Ca4Fe6ReO16 (Fmm2)

The starting structure is that of Ca4Al6WO16 (I-43m), with Al replaced by Fe, and W replaced by Re.

Method
VASP relaxed the atoms and the lattice in PBE+U, with PBE PAW potentials (O, Ca_pv, Fe_pv, Re), a 520 eV cutoff, Gaussian smearing of 0.05 eV, U = 5.3 eV on Fe d and 3×3×3 k-points along the computed cell's own vectors. r2SCAN was run once at that geometry, with no U, from the same starting spins. The spins are collinear and spin–orbit coupling is left out, so no moment has an orbital part. An atom's moment is the part within a sphere round it, so the atoms' moments needn't add up to the cell's. In a test, such moments on V to Ni lay typically 0.2 to 0.4 μB from measured ordered moments. In a test, a search of spin orders like the one below ended with antiparallel spins for three in four known antiferromagnets, and with parallel ones for seven in eight ferromagnets.

Computing times, on virtual CPUs of a shared Intel Xeon server
Method | k-points | Work | Runs | Total CPU time
PBE+U (VASP) | 3×3×3 | 1 cell of 27 atoms, relaxed | 15 | 12 h
r2SCAN (VASP) | 3×3×3 | 1 cell of 27 atoms, fixed geometry | 1 | 1.7 h
A total includes any relaxation, mostly from another method's geometry, and further runs for band edges, spin states, other properties or references, whose cells and meshes can differ.

The PBE+U formation energy is against the pure elements, each relaxed by the same method but with no U on Fe. It includes the fitted corrections of Wang et al. (2021) that the Materials Project uses: −0.687 eV for each O and −2.256 eV for each Fe. In a test on known compounds, such values lay typically 0.05 eV per atom from measured enthalpies, and over 0.18 in one case of ten. It doesn't show whether the crystal is stable against other compounds.

Structure
The crystal is orthorhombic (Fmm2). Its 27-atom cell in extended XYZ format, in Å:
27
Lattice="-4.8211 4.9501 4.9501 4.8211 -4.954 4.954 4.8211 4.954 -4.954" pbc="T T T"
O -0.655 3.483 3.483
O 1.482 1.529 4.304
O 1.482 4.304 1.529
O 3.341 0.632 6.458
O 3.341 6.458 0.632
O 3.341 -0.636 3.446
O 6.304 0.646 3.422
O 5.433 -1.491 1.491
O 5.433 1.491 -1.491
O 6.304 3.422 0.646
O 3.341 3.446 -0.636
O 3.999 3.83 3.83
O 5.697 -3.829 3.829
O -0.823 1.12 1.12
O 5.697 3.829 -3.829
O 4.166 1.467 1.467
Ca 7.126 -2.575 2.575
Ca 7.126 2.575 -2.575
Ca 2.526 2.596 2.596
Ca 7.347 2.354 2.354
Fe 2.402 4.952 -0.002
Fe -0.017 4.953 2.496
Fe -0.017 2.496 4.953
Fe 4.804 2.454 -0.003
Fe 4.804 -0.003 2.454
Fe 2.402 -0.002 4.952
Re 0.032 0 0

Spin moments in μB, in the same order of atoms:
PBE+U: 0.00 −0.23 0.23 0.00 0.00 0.00 0.23 0.00 0.00 −0.23 0.00 0.06 0.06 0.06 0.06 0.00 0.00 0.00 0.00 0.00 4.21 4.17 −4.17 −4.17 4.17 −4.21 0.60
r2SCAN: 0.00 −0.31 0.31 0.00 0.01 0.00 0.31 0.00 0.00 −0.31 0.01 0.06 0.06 0.06 0.06 0.00 0.00 0.00 0.00 0.00 3.98 3.91 −3.91 −3.91 3.91 −3.97 0.63

Results
Net spin moment of the 27-atom cell: PBE+U gives 1.00 μB, r2SCAN gives 1.00 μB
Formation energy: PBE+U gives −2.209 eV/atom
Volume: PBE+U gives 17.51 Å³ per atom

In PBE+U the state given has antiparallel spins that don't cancel, and a gap at the computed k-points. Its spins started with sizes of 5 μB on Fe and 1 μB on Re. The crystal was first relaxed from a start with parallel spins, and two other patterns of signs were then tried at that geometry. The lower lay 121 meV per atom of Fe or Re below the first state, so it was relaxed in its turn and is the one given. The first had parallel spins, with a net moment of 30.34 μB for this cell. An order that wasn't tried may lie lower. The relaxation kept the symmetry of the atoms and their starting spins. Any distortions of under 0.02 Å were then averaged out. The crystal started in the space group I-43m and ended in Fmm2. That change may belong to this one state at 0 K, and need not be seen in a sample.